Crystal record: Mg6Pd8BiAs (P2/m)

Mg6Pd8BiAs was built from Mg3Pd4Sb (R-3m) by replacing 50% of the Sb by As in an ordered pattern, then replacing Sb by Bi.

How was it computed?
Structure relaxed by r2SCAN in the program VASP. Relaxed separately: the machine-learned potential PET-OMAD-S.

Computing times, on virtual CPUs of a shared Intel Xeon server
Method | k-points | One run
r2SCAN (VASP) | 8×5×5 | not given
r2SCAN (GPAW) | 8×5×5 | 23 min on 8 CPUs
MS-B86bl (VASP) | 8×5×5 | not given
PET-OMAD-S | n/a | under 1 s on 1 CPU
One run is the wall time to compute the 16-atom cell from scratch, at fixed geometry with those k-points, plus any analysis of its bands, orbitals and charges, which differs between methods.

The density of states is a broadened average over interpolated bands, and can be 20% or more from the value at the Fermi level itself.

Where are the atoms?
Monoclinic, P2/m (No. 10), with a = 7.869 Å, b = 4.492 Å, c = 7.872 Å, β = 110.1°
Mg 1a (0, 0, 0), 1f (0, 1/2, 1/2), 2m (0.243, 0, 0.748), 2n (0.241, 1/2, 0.249)
Pd 2m (0.368, 0, 0.148), 2n (0.377, 1/2, 0.611), 2n (0.116, 1/2, 0.872), 2m (0.127, 0, 0.379)
As 1g (1/2, 0, 1/2)
Bi 1e (1/2, 1/2, 0)

What is known of its stability?
At 0 K, PET-OMAD-S finds no imaginary vibration in a supercell of 32 atoms.

What does the calculation predict?
Property | Method and value
Formation energy (eV/atom) | r2SCAN gives −0.608, PET-OMAD-S gives −0.602
Volume per atom (Å³) | r2SCAN gives 16.33, PET-OMAD-S gives 16.10
Bulk modulus (GPa) | PET-OMAD-S gives 105
Density of states within 0.4 eV of E_F (states/eV per atom) | r2SCAN gives 0.31

It has no band gap in r2SCAN.